Relaxed structures: Ti2HfCN2

A uniaxial stress strained Ti2HfCN2 along [100]. Positive strain is tensile. Indices refer to the conventional cell of the ordered crystal (Imm2). The atoms and the rest of the lattice relaxed, so that the only stress is the imposed one.

Ti2HfCN2 (Imm2), -1% uniaxial strain along [100], relaxed in PBEsol (VASP):
{"group": "Imm2", "cell": {"a": 3.049, "b": 4.34, "c": 9.276}, "sites": [["C", "2b", 0, 0.5, 0.3267], ["Hf", "2a", 0, 0, 0.9999], ["N", "2b", 0, 0.5, 0.6726], ["N", "2b", 0, 0.5, 0.9995], ["Ti", "2a", 0, 0, 0.3307], ["Ti", "2a", 0, 0, 0.6707]]}

Ti2HfCN2 (Imm2), -0.5% uniaxial strain along [100], relaxed in PBEsol (VASP):
{"group": "Imm2", "cell": {"a": 3.064, "b": 4.338, "c": 9.26}, "sites": [["C", "2b", 0, 0.5, 0.3268], ["Hf", "2a", 0, 0, 0.9999], ["N", "2b", 0, 0.5, 0.6724], ["N", "2b", 0, 0.5, 0.9995], ["Ti", "2a", 0, 0, 0.3307], ["Ti", "2a", 0, 0, 0.6707]]}

Ti2HfCN2 (Imm2), +0.5% uniaxial strain along [100], relaxed in PBEsol (VASP):
{"group": "Imm2", "cell": {"a": 3.095, "b": 4.333, "c": 9.23}, "sites": [["C", "2b", 0, 0.5, 0.3269], ["Hf", "2a", 0, 0, 0.9999], ["N", "2b", 0, 0.5, 0.6722], ["N", "2b", 0, 0.5, 0.9995], ["Ti", "2a", 0, 0, 0.3308], ["Ti", "2a", 0, 0, 0.6707]]}

Ti2HfCN2 (Imm2), +1% uniaxial strain along [100], relaxed in PBEsol (VASP):
{"group": "Imm2", "cell": {"a": 3.111, "b": 4.33, "c": 9.216}, "sites": [["C", "2b", 0, 0.5, 0.327], ["Hf", "2a", 0, 0, 0.9999], ["N", "2b", 0, 0.5, 0.6721], ["N", "2b", 0, 0.5, 0.9995], ["Ti", "2a", 0, 0, 0.3308], ["Ti", "2a", 0, 0, 0.6707]]}

Ti2HfCN2 (Imm2), +1% uniaxial strain along [100], other dimensions held, relaxed in PBEsol (VASP):
{"group": "Imm2", "cell": {"a": 3.111, "b": 4.335, "c": 9.245}, "sites": [["C", "2b", 0, 0.5, 0.3271], ["Hf", "2a", 0, 0, 0.9999], ["N", "2b", 0, 0.5, 0.672], ["N", "2b", 0, 0.5, 0.9995], ["Ti", "2a", 0, 0, 0.3307], ["Ti", "2a", 0, 0, 0.6709]]}
